Relaxed structures: LiIn2

The amount of Ga in LiIn2 was varied, by putting it in place of one Li atom in cells of 27 and 12 atoms. In each cell the atoms and the lattice relaxed.

LiIn2 (P-3m1), relaxed in PBE (VASP):
{"group": "P-3m1", "cell": {"a": 3.343, "c": 7.221}, "sites": [["In", "2d", "1/3", "2/3", 0.6828], ["Li", "1a", 0, 0, 0]]}

Ga substituting for Li in LiIn2 (P-3m1), 11.1% Ga, relaxed in PBE (VASP):
{"group": "R-3m", "cell": {"a": 10.125, "c": 21.431}, "sites": [["Ga", "3a", 0, 0, 0], ["In", "18h", 0.1069, 0.5534, 0.7743], ["In", "18h", 0.108, 0.554, 0.4396], ["In", "18h", 0.1103, 0.2206, 0.4377], ["Li", "6c", 0, 0, 0.3305], ["Li", "18f", 0, 0.3255, 0]]}

Ga substituting for Li in LiIn2 (P-3m1), 25% Ga, relaxed in PBE (VASP):
{"group": "P-3m1", "cell": {"a": 6.682, "c": 7.343}, "sites": [["Ga", "1a", 0, 0, 0], ["In", "2d", "1/3", "2/3", 0.3162], ["In", "6i", 0.1676, 0.3353, 0.6803], ["Li", "3e", 0, 0.5, 0]]}
